Relaxed structures: BeCd3S4

In BeCd3S4, one Cd atom in 12 (site 2 of 2) was replaced by Zn, Ga or Hg. All runs used one cell of 32 atoms, in which the atoms and the lattice relaxed.

BeCd3S4 (I-42m), relaxed in r2SCAN+rVV10:
{"group": "I-42m", "cell": {"a": 5.612, "c": 11.065}, "sites": [["Be", "2b", 0, 0, 0.5], ["Cd", "2a", 0, 0, 0], ["Cd", "4d", 0, 0.5, 0.25], ["S", "8i", 0.2184, 0.2184, 0.6113]]}

Zn substituting for Cd (site 2 of 2) in BeCd3S4 (I-42m), 1 in 12, relaxed in r2SCAN:
{"group": "I-4", "cell": {"a": 7.939, "c": 22.017}, "sites": [["Be", "8g", 0.2459, 0.7474, 0.6267], ["Cd", "2a", 0, 0, 0], ["Cd", "2b", 0, 0, 0.5], ["Cd", "2c", 0, 0.5, 0.25], ["Cd", "4e", 0, 0, 0.2489], ["Cd", "4f", 0, 0.5, 0.0039], ["Cd", "8g", 0.2456, 0.2543, 0.6269], ["S", "8g", 0.031, 0.2488, 0.3193], ["S", "8g", 0.0311, 0.7547, 0.0723], ["S", "8g", 0.032, 0.7468, 0.5684], ["S", "8g", 0.0322, 0.2647, 0.8143], ["Zn", "2d", 0, 0.5, 0.75]]}

Zn substituting for Cd (site 2 of 2) in BeCd3S4 (I-42m), 1 in 12, relaxed in PBEsol:
{"group": "I-4", "cell": {"a": 7.865, "c": 21.871}, "sites": [["Be", "8g", 0.2461, 0.7471, 0.6266], ["Cd", "2a", 0, 0, 0], ["Cd", "2b", 0, 0, 0.5], ["Cd", "2c", 0, 0.5, 0.25], ["Cd", "4e", 0, 0, 0.249], ["Cd", "4f", 0, 0.5, 0.0037], ["Cd", "8g", 0.2459, 0.7461, 0.8733], ["S", "8g", 0.0309, 0.2489, 0.3193], ["S", "8g", 0.031, 0.7545, 0.0721], ["S", "8g", 0.0317, 0.7469, 0.5684], ["S", "8g", 0.0318, 0.2643, 0.8144], ["Zn", "2d", 0, 0.5, 0.75]]}

Zn substituting for Cd (site 2 of 2) in BeCd3S4 (I-42m), 1 in 12, relaxed in HSE06:
{"group": "I-4", "cell": {"a": 7.936, "c": 22.075}, "sites": [["Be", "8g", 0.2463, 0.7476, 0.6266], ["Cd", "2a", 0, 0, 0], ["Cd", "2b", 0, 0, 0.5], ["Cd", "2c", 0, 0.5, 0.25], ["Cd", "4e", 0, 0, 0.2492], ["Cd", "4f", 0, 0.5, 0.0034], ["Cd", "8g", 0.2461, 0.7461, 0.8733], ["S", "8g", 0.0313, 0.2491, 0.3194], ["S", "8g", 0.0314, 0.7542, 0.0719], ["S", "8g", 0.0321, 0.7472, 0.5686], ["S", "8g", 0.0322, 0.2635, 0.8147], ["Zn", "2d", 0, 0.5, 0.75]]}

Ga substituting for Cd (site 2 of 2) in BeCd3S4 (I-42m), 1 in 12, relaxed in r2SCAN:
{"group": "I-4", "cell": {"a": 7.98, "c": 22.106}, "sites": [["Be", "8g", 0.2457, 0.7503, 0.6257], ["Cd", "2a", 0, 0, 0], ["Cd", "2b", 0, 0, 0.5], ["Cd", "2c", 0, 0.5, 0.25], ["Cd", "4e", 0, 0, 0.25], ["Cd", "4f", 0, 0.5, 0.0023], ["Cd", "8g", 0.2495, 0.2501, 0.6252], ["Ga", "2d", 0, 0.5, 0.75], ["S", "8g", 0.0304, 0.2608, 0.8157], ["S", "8g", 0.0309, 0.7482, 0.569], ["S", "8g", 0.0321, 0.2496, 0.3192], ["S", "8g", 0.0337, 0.7533, 0.0711]]}

Ga substituting for Cd (site 2 of 2) in BeCd3S4 (I-42m), 1 in 12, relaxed in PBEsol:
{"group": "I-4", "cell": {"a": 7.905, "c": 21.962}, "sites": [["Be", "8g", 0.2461, 0.7498, 0.6257], ["Cd", "2a", 0, 0, 0], ["Cd", "2b", 0, 0, 0.5], ["Cd", "2c", 0, 0.5, 0.25], ["Cd", "4e", 0, 0, 0.2502], ["Cd", "4f", 0, 0.5, 0.0023], ["Cd", "8g", 0.2495, 0.2498, 0.625], ["Ga", "2d", 0, 0.5, 0.75], ["S", "8g", 0.03, 0.2599, 0.8159], ["S", "8g", 0.0308, 0.7482, 0.569], ["S", "8g", 0.0319, 0.2498, 0.3192], ["S", "8g", 0.0332, 0.7532, 0.071]]}

Hg substituting for Cd (site 2 of 2) in BeCd3S4 (I-42m), 1 in 12, relaxed in r2SCAN:
{"group": "I-4", "cell": {"a": 7.97, "c": 22.249}, "sites": [["Be", "8g", 0.2495, 0.2499, 0.3752], ["Cd", "2a", 0, 0, 0], ["Cd", "2b", 0, 0, 0.5], ["Cd", "2c", 0, 0.5, 0.25], ["Cd", "4e", 0, 0, 0.2503], ["Cd", "4f", 0, 0.5, 0.5002], ["Cd", "8g", 0.2494, 0.75, 0.3751], ["Hg", "2d", 0, 0.5, 0.75], ["S", "8g", 0.0314, 0.2479, 0.8201], ["S", "8g", 0.0315, 0.7502, 0.5694], ["S", "8g", 0.0316, 0.2501, 0.3193], ["S", "8g", 0.0317, 0.7497, 0.0692]]}

Hg substituting for Cd (site 2 of 2) in BeCd3S4 (I-42m), 1 in 12, relaxed in PBEsol:
{"group": "I-4", "cell": {"a": 7.896, "c": 22.083}, "sites": [["Be", "8g", 0.2495, 0.2498, 0.3751], ["Cd", "2a", 0, 0, 0], ["Cd", "2b", 0, 0, 0.5], ["Cd", "2c", 0, 0.5, 0.25], ["Cd", "4e", 0, 0, 0.2502], ["Cd", "4f", 0, 0.5, 0.5002], ["Cd", "8g", 0.2494, 0.7499, 0.3752], ["Hg", "2d", 0, 0.5, 0.75], ["S", "8g", 0.0311, 0.248, 0.82], ["S", "8g", 0.0312, 0.7502, 0.5693], ["S", "8g", 0.0313, 0.2501, 0.3193], ["S", "8g", 0.0316, 0.7498, 0.0692]]}

Hg substituting for Cd (site 2 of 2) in BeCd3S4 (I-42m), 1 in 12, relaxed in r2SCAN+rVV10:
{"group": "I-4", "cell": {"a": 7.938, "c": 22.141}, "sites": [["Be", "8g", 0.2495, 0.2499, 0.3752], ["Cd", "2a", 0, 0, 0], ["Cd", "2b", 0, 0, 0.5], ["Cd", "2c", 0, 0.5, 0.25], ["Cd", "4e", 0, 0, 0.2502], ["Cd", "4f", 0, 0.5, 0.5002], ["Cd", "8g", 0.2493, 0.75, 0.3751], ["Hg", "2d", 0, 0.5, 0.75], ["S", "8g", 0.0314, 0.248, 0.8201], ["S", "8g", 0.0314, 0.7502, 0.5694], ["S", "8g", 0.0317, 0.2501, 0.3193], ["S", "8g", 0.0317, 0.7497, 0.0692]]}

Hg substituting for Cd (site 2 of 2) in BeCd3S4 (I-42m), 1 in 12, relaxed in HSE06:
{"group": "I-4", "cell": {"a": 7.966, "c": 22.276}, "sites": [["Be", "8g", 0.2496, 0.2498, 0.3751], ["Cd", "2a", 0, 0, 0], ["Cd", "2b", 0, 0, 0.5], ["Cd", "2c", 0, 0.5, 0.25], ["Cd", "4e", 0, 0, 0.2502], ["Cd", "4f", 0, 0.5, 0.5001], ["Cd", "8g", 0.2495, 0.75, 0.3751], ["Hg", "2d", 0, 0.5, 0.75], ["S", "8g", 0.0316, 0.2485, 0.8199], ["S", "8g", 0.0317, 0.7501, 0.5694], ["S", "8g", 0.0318, 0.2501, 0.3194], ["S", "8g", 0.0319, 0.7499, 0.0693]]}
